Relaxed structures: Co2AgAl2

In Co2AgAl2, a fraction x of the Ag atoms was replaced by Cu. Every composition used one cell of 10 atoms with 2 of these sites, and the atoms and the lattice relaxed.

Co2AgAl2 (Cm), spin-polarized, relaxed in PBEsol:
{"group": "Cm", "cell": {"a": 4.711, "b": 2.724, "c": 10.319, "beta": 98.71}, "sites": [["Ag", "2a", 0.0012, 0, 0.0034], ["Al", "2a", 0.0917, 0.5, 0.7747], ["Al", "2a", 0.3025, 0.5, 0.4076], ["Co", "2a", 0.1978, 0, 0.5937], ["Co", "2a", 0.4067, 0, 0.2206]]}

Co4CuAgAl4 (Pm), spin-polarized, relaxed in r2SCAN (doubtful):
{"group": "Pm", "cell": {"a": 4.651, "b": 2.703, "c": 10.404, "beta": 98.14}, "sites": [["Ag", "1b", 0.502, 0.5, 0.0028], ["Al", "1a", 0.5966, 0, 0.7838], ["Al", "1a", 0.8005, 0, 0.399], ["Al", "1b", 0.0911, 0.5, 0.7921], ["Al", "1b", 0.302, 0.5, 0.4048], ["Co", "1a", 0.1933, 0, 0.5972], ["Co", "1a", 0.3965, 0, 0.2141], ["Co", "1b", 0.7023, 0.5, 0.5939], ["Co", "1b", 0.9143, 0.5, 0.2092], ["Cu", "1a", 0.0014, 0, 0.0031]]}

Co2CuAl2 (Cm), spin-polarized, relaxed in PBEsol:
{"group": "Cm", "cell": {"a": 4.582, "b": 2.644, "c": 9.975, "beta": 98.86}, "sites": [["Al", "2a", 0.0969, 0.5, 0.7907], ["Al", "2a", 0.3009, 0.5, 0.4029], ["Co", "2a", 0.1991, 0, 0.5977], ["Co", "2a", 0.4019, 0, 0.2056], ["Cu", "2a", 0.0012, 0, 0.0032]]}

Co2CuAl2 (Cm), spin-polarized, relaxed in r2SCAN (doubtful):
{"group": "Cm", "cell": {"a": 4.604, "b": 2.66, "c": 10.2, "beta": 98.7}, "sites": [["Al", "2a", 0.2003, 0, 0.6006], ["Al", "2a", 0.401, 0, 0.2033], ["Co", "2a", 0.0986, 0.5, 0.7966], ["Co", "2a", 0.3011, 0.5, 0.4021], ["Cu", "2a", 0.4991, 0.5, 0.9973]]}
